Relaxed structures: ZrTiSi4

The amount of Sc in ZrTiSi4 was varied, by putting it in place of one Zr atom in cells of 54 and 30 atoms. In each cell the atoms and the lattice relaxed.

ZrTiSi4 (Amm2), relaxed in PBE (VASP):
{"group": "Amm2", "cell": {"a": 3.626, "b": 3.623, "c": 14.243}, "sites": [["Si", "2a", 0, 0, 0.243], ["Si", "2a", 0, 0, 0.5643], ["Si", "2b", 0.5, 0, 0.4531], ["Si", "2b", 0.5, 0, 0.743], ["Ti", "2b", 0.5, 0, 0.1029], ["Zr", "2a", 0, 0, 0.8937]]}

Sc substituting for Zr in ZrTiSi4 (Amm2), 11.1% Sc, relaxed in PBE (VASP):
{"group": "Amm2", "cell": {"a": 10.876, "b": 10.872, "c": 14.236}, "sites": [["Sc", "2a", 0, 0, 0.5619], ["Si", "2a", 0, 0, 0.2312], ["Si", "2a", 0, 0, 0.9095], ["Si", "2b", 0.5, 0, 0.1196], ["Si", "2b", 0.5, 0, 0.4095], ["Si", "4c", 0.1659, 0, 0.4105], ["Si", "4c", 0.1667, 0, 0.1199], ["Si", "4c", 0.3329, 0, 0.9096], ["Si", "4c", 0.3333, 0, 0.2312], ["Si", "4d", 0, 0.1659, 0.4107], ["Si", "4d", 0, 0.1663, 0.7295], ["Si", "4e", 0.5, 0.1667, 0.9095], ["Si", "4e", 0.5, 0.1669, 0.6198], ["Si", "8f", 0.1664, 0.1668, 0.9095], ["Si", "8f", 0.1665, 0.1661, 0.6191], ["Si", "8f", 0.333, 0.167, 0.7306], ["Si", "8f", 0.3333, 0.1666, 0.4098], ["Ti", "2b", 0.5, 0, 0.7694], ["Ti", "4c", 0.167, 0, 0.7695], ["Ti", "4e", 0.5, 0.1666, 0.2695], ["Ti", "8f", 0.1665, 0.1665, 0.2698], ["Zr", "4c", 0.3336, 0, 0.5604], ["Zr", "4d", 0, 0.1665, 0.0605], ["Zr", "8f", 0.3334, 0.1666, 0.0606]]}

Sc substituting for Zr in ZrTiSi4 (Amm2), 20% Sc, relaxed in PBE (VASP):
30
Lattice="-3.6192 7.2541 0 -7.2415 -3.6286 0 3.6208 1.8143 7.1206" pbc="T T T"
Si -7.239 -1.81 0.919
Si -7.242 1.818 0.898
Si -3.623 1.808 0.919
Si -7.238 5.435 0.898
Si -3.62 5.44 0.9
Ti -5.431 -0.001 1.468
Ti -1.807 -0.001 1.467
Ti -9.056 3.625 1.466
Ti -5.425 3.627 1.466
Ti -1.813 3.627 1.467
Si -5.433 -1.813 3.454
Si -3.621 -0.001 3.463
Si -5.429 1.811 3.454
Si -1.81 1.813 3.455
Si -7.24 3.626 3.461
Si -3.623 3.633 3.474
Si 0.001 3.628 3.463
Si -5.422 5.441 3.468
Si -1.817 5.439 3.468
Si -3.616 7.248 3.474
Zr -3.621 -1.813 5.612
Zr -3.622 1.814 5.612
Zr 0.002 1.813 5.612
Sc -3.62 5.44 5.629
Zr 0.001 5.44 5.612
Si -1.808 -0.005 6.446
Si -5.426 3.634 6.44
Si -1.812 3.632 6.446
Si -1.813 7.247 6.44
Si 1.811 3.628 6.457
